Relaxed structures: MgSiO3

A uniaxial stress strained MgSiO3 along [100]. Positive strain is tensile. The atoms and the rest of the lattice relaxed, so that the only stress is the imposed one.

MgSiO3 (C2/c), relaxed in PBE (VASP):
{"group": "C2/c", "cell": {"a": 10.183, "b": 8.836, "c": 5.367, "beta": 112.73}, "sites": [["Mg", "4e", 0, 0.0998, 0.75], ["Mg", "4e", 0, 0.2608, 0.25], ["O", "8f", 0.1181, 0.093, 0.1641], ["O", "8f", 0.1208, 0.2541, 0.6559], ["O", "8f", 0.152, 0.4698, 0.3802], ["Si", "8f", 0.2081, 0.4102, 0.7022]]}

MgSiO3 (C2/c), -0.5% uniaxial strain along [100], relaxed in PBE (VASP):
{"group": "C2/c", "cell": {"a": 10.132, "b": 8.852, "c": 5.366, "beta": 112.51}, "sites": [["Mg", "4e", 0, 0.0993, 0.75], ["Mg", "4e", 0, 0.2608, 0.25], ["O", "8f", 0.1181, 0.0928, 0.1639], ["O", "8f", 0.1209, 0.2539, 0.6555], ["O", "8f", 0.1514, 0.4706, 0.3817], ["Si", "8f", 0.2077, 0.4102, 0.7028]]}

MgSiO3 (C2/c), +0.5% uniaxial strain along [100], relaxed in PBE (VASP):
{"group": "C2/c", "cell": {"a": 10.234, "b": 8.82, "c": 5.369, "beta": 112.95}, "sites": [["Mg", "4e", 0, 0.1004, 0.75], ["Mg", "4e", 0, 0.2608, 0.25], ["O", "8f", 0.1182, 0.0931, 0.1642], ["O", "8f", 0.1208, 0.2544, 0.6561], ["O", "8f", 0.1527, 0.4691, 0.3788], ["Si", "8f", 0.2085, 0.4103, 0.7017]]}

MgSiO3 (C2/c), +1% uniaxial strain along [100], relaxed in PBE (VASP):
{"group": "C2/c", "cell": {"a": 10.285, "b": 8.805, "c": 5.372, "beta": 113.17}, "sites": [["Mg", "4e", 0, 0.1011, 0.75], ["Mg", "4e", 0, 0.2607, 0.25], ["O", "8f", 0.1183, 0.0934, 0.1643], ["O", "8f", 0.1208, 0.2546, 0.6564], ["O", "8f", 0.1533, 0.4685, 0.3776], ["Si", "8f", 0.2089, 0.4103, 0.7013]]}

MgSiO3 (C2/c), +1% uniaxial strain along [100], other dimensions held, relaxed in PBE (VASP):
{"group": "C2/c", "cell": {"a": 10.285, "b": 8.836, "c": 5.375, "beta": 112.94}, "sites": [["Mg", "4e", 0, 0.1014, 0.75], ["Mg", "4e", 0, 0.2606, 0.25], ["O", "8f", 0.1185, 0.0936, 0.164], ["O", "8f", 0.1206, 0.255, 0.6554], ["O", "8f", 0.1536, 0.4694, 0.3793], ["Si", "8f", 0.2089, 0.4102, 0.7017]]}
